Crystal record: MnFePtNi (Pmmm)

This crystal was modelled from MnCoPtNi (Pmmm; itself made from MnNi3 by substitution) by replacing Co by Fe.

Structure relaxed by PBE in the program VASP. Relaxed separately: the machine-learned potential MACE-MPA-0.

Computing times, on virtual CPUs of a shared server
Method | k-points | One run
PBE (VASP) | 10×10×10 | 3.4 min on 2 CPUs
MACE-MPA-0 | n/a | under 1 s on 1 CPU
One run is the wall time to compute the 4-atom cell from scratch, at fixed geometry with those k-points, plus any analysis of its bands, orbitals and charges, which differs between methods.

The density of states is a broadened average over interpolated bands, and can be 20% or more from the value at the Fermi level itself. The formation energy's elemental references include antiferromagnetic fcc Mn. The Fermi velocity is from interpolated bands, which at times puts it 10 to 20% too low. Bulk MnFePtNi was computed with parallel spins. At its relaxed geometry under PBE, one antiparallel start ends within 15 meV per magnetic atom, so the true order is left open.

Formation energy (eV/atom): PBE gives −0.143, MACE-MPA-0 gives −0.199
Spin moment per atom (μB): PBE gives 1.81
Volume per atom (Å³): PBE gives 13.13, MACE-MPA-0 gives 13.11
Bulk modulus (GPa): MACE-MPA-0 gives 183
Density of states at E_F (states/eV per atom): PBE gives 1.16
Mean Fermi velocity (10⁵ m/s): PBE gives 3.0

It has no band gap in PBE, and the states at the Fermi level are mainly Fe d and Mn d.

At 0 K, MACE-MPA-0 finds no imaginary vibration in a supercell of 32 atoms.

The crystal is orthorhombic, Pmmm (No. 47), with a = 3.656 Å, b = 3.782 Å, c = 3.800 Å. Its sites are Mn 1a (0, 0, 0); Fe 1g (0, 1/2, 1/2); Ni 1d (1/2, 0, 1/2); Pt 1f (1/2, 1/2, 0).